Sc6InGa2S3 (C2/m)

This crystal was modelled from Sc2InS (R-3m) by replacing 66.7% of the In by Ga in an ordered pattern.

Method
We optimised the atoms and lattice with plane-wave r2SCAN in our DFT code, keeping the symmetry. For comparison we relaxed it with PBEsol (our DFT code) and the machine-learned potential MACE-MPA-0.

Computing times, on virtual CPUs of a shared AMD EPYC server
Method | k-points | One run
r2SCAN (our DFT code) | 6×6×4 | 85 s on 1 CPU
PBEsol (our DFT code) | 6×6×4 | 48 s on 1 CPU
OFR2 (VASP) | 6×6×4 | not given
MACE-MPA-0 | n/a | under 1 s on 1 CPU
One run is the wall time to compute the 12-atom cell from scratch, at fixed geometry with those k-points, plus any analysis of its bands, orbitals and charges, which differs between methods.

The formation energy's elemental references include the S8 molecule. The density of states is a broadened average over interpolated bands, and can be 20% or more from the value at the Fermi level itself.

Structure
data_Sc6InGa2S3
_symmetry_space_group_name_H-M 'C2/m'
_symmetry_Int_Tables_number 12
_cell_length_a 6.188
_cell_length_b 10.727
_cell_length_c 7.437
_cell_angle_alpha 90
_cell_angle_beta 106.17
_cell_angle_gamma 90
loop_
_atom_site_label
_atom_site_fract_x
_atom_site_fract_y
_atom_site_fract_z
S1 0 0.1639 0.5
S2 0 0.5 0.5
Sc1 0.2489 0 0.7188
Sc2 0.2657 0.1708 0.2843
Ga1 0 0.3314 0
In1 0 0 0

Properties
Property | r2SCAN | PBEsol | MACE-MPA-0
Formation energy (eV/atom) | −1.351 | −1.271 | −1.183
Volume per atom (Å³) | 19.75 | 19.13 | 19.92
Bulk modulus (GPa) | n/a | 87 | 86
Density of states within 0.4 eV of E_F (states/eV per atom) | 0.42 | 0.47 | n/a
Shear modulus (GPa) | n/a | 47 | 45
Debye temperature from elasticity (K) | n/a | 399 | 396

It has no band gap in r2SCAN, and the states at the Fermi level are mainly Sc d.

Stability
At 0 K, r2SCAN finds no imaginary vibration at the zone centre. Its r2SCAN energy of mixing from Sc2InS and Sc2GaS in the R-3m structure is +21 meV/atom.